LiGaTe2 (R3m)

LiGaTe2 was built from LiInTe2 (R3m; itself made from CdS by substitution) by replacing In by Ga.

Method
We optimised the atoms and lattice with plane-wave PBE in our DFT code, keeping the symmetry. We then ran the hybrid HSE06 (VASP) on the result. For comparison we relaxed it with the machine-learned potential PET-OMat-S and r2SCAN (our DFT code).

Computing times, on virtual CPUs of a shared Intel Xeon (Granite Rapids) server
Method | k-points | One run
PBE (our DFT code) | 7×7×7 | 47 s on 1 CPU
r2SCAN (our DFT code) | 7×7×7 | 33 s on 1 CPU
HSE06 (VASP) | 4×4×4 | not given
PET-OMat-S | n/a | under 1 s on 1 CPU
One run is the wall time to compute the 4-atom cell from scratch, at fixed geometry with those k-points, plus any analysis of its bands, orbitals and charges, which differs between methods.

Spin-orbit coupling is left out of the properties listed below, though the crystal holds Te.

Properties
Band gap (eV): PBE gives 0.00, HSE06 gives 0.22, r2SCAN gives 0.00
Formation energy (eV/atom): PBE gives −0.546, PET-OMat-S gives −0.555, r2SCAN gives −0.645
Volume per atom (Å³): PBE gives 30.63, PET-OMat-S gives 30.79, r2SCAN gives 29.87
Bulk modulus (GPa): PBE gives 24, PET-OMat-S gives 24
Highest TO phonon at Γ (cm⁻¹): PBE gives 359, PET-OMat-S gives 374, r2SCAN gives 384

It has no band gap in PBE.

Experiment
A sample of this composition has been made, with a cell that fits I-42d (Atuchin et al., 2018).

Stability
At 0 K, PBE finds no imaginary vibration at the zone centre.

Structure
The crystal is trigonal (R3m). Its primitive cell in POSCAR format:
LiGaTe2
1.0
4.4106 0 0
-2.2053 -3.8197 0
0 2.5465 -7.2716
Li Ga Te
1 1 2
Direct
0.9902 0.9803 0.9705
0.5101 0.0202 0.5303
0.1235 0.247 0.3705
0.6262 0.2525 0.8787

Li has 4 Te at 2.63 to 2.91 Å; Ga has 4 Te at 2.53 to 2.80 Å.